Computed properties of LaLu5Sc2O12 (Cm)

LaLu5Sc2O12 was derived from La3AlO6 (Cmc21) by replacing 83.3% of the La by Y in an ordered pattern, then replacing Y by Lu, then replacing Al by Sc.

How was it computed?
The geometry is from r2SCAN (VASP, 520 eV cutoff) under symmetry constraints. Single-point runs followed with the hybrid HSE06 (VASP). Values from PBEsol (VASP) follow a separate relaxation.

Computing times, on virtual CPUs of a shared server
Method | k-points | One run
r2SCAN (VASP) | 3×3×4 | not given
r2SCAN (GPAW) | 3×3×4 | 24 min on 8 CPUs
PBEsol (VASP) | 3×3×4 | not given
mBJ (VASP) | 3×3×4 | not given
HSE06 (VASP) | 2×2×2 | not given
One run is the wall time to compute the 20-atom cell from scratch, at fixed geometry with those k-points, plus any analysis of its bands, orbitals and charges, which differs between methods.

In r2SCAN, the conduction edge lies off the points of symmetry and was only roughly located, which at times puts the electron mass 10% or more off.

What does the calculation predict?
Band gap (eV): r2SCAN gives 4.26, HSE06 gives 5.39, PBEsol gives 3.71
Formation energy (eV/atom): r2SCAN gives −3.799, PBEsol gives −3.560
Volume per atom (Å³): r2SCAN gives 13.41, PBEsol gives 13.18
Harmonic-mean electron mass (m_e): r2SCAN gives 3.303

In r2SCAN the gap is nearly direct; the valence edge is mainly O p; the conduction edge is mainly Sc d and Lu d.

What is known of its stability?
At 0 K, the machine-learned potential MACE-MPA-0+D3(BJ) finds no imaginary vibration in a supercell of 40 atoms.

Where are the atoms?
data_LaLu5Sc2O12
_symmetry_space_group_name_H-M 'Cm'
_symmetry_Int_Tables_number 8
_cell_length_a 11.005
_cell_length_b 8.799
_cell_length_c 5.538
_cell_angle_alpha 90
_cell_angle_beta 90.08
_cell_angle_gamma 90
loop_
_atom_site_label
_atom_site_fract_x
_atom_site_fract_y
_atom_site_fract_z
O1 0.4821 0.1667 0.1798
O2 0.005 0.3341 0.6973
O3 0.2472 0.1618 0.6553
O4 0.2523 0.3397 0.1516
O5 0.983 0 0.2715
O6 0.7922 0 0.638
O7 0.2213 0 0.1328
O8 0.0254 0 0.7724
Sc1 0.8493 0 0.9837
Sc2 0.1562 0 0.4807
Lu1 0.385 0.2971 0.4613
Lu2 0.1147 0.2002 0.9617
La1 0.6062 0 0.4166
Lu3 0.3938 0 0.9181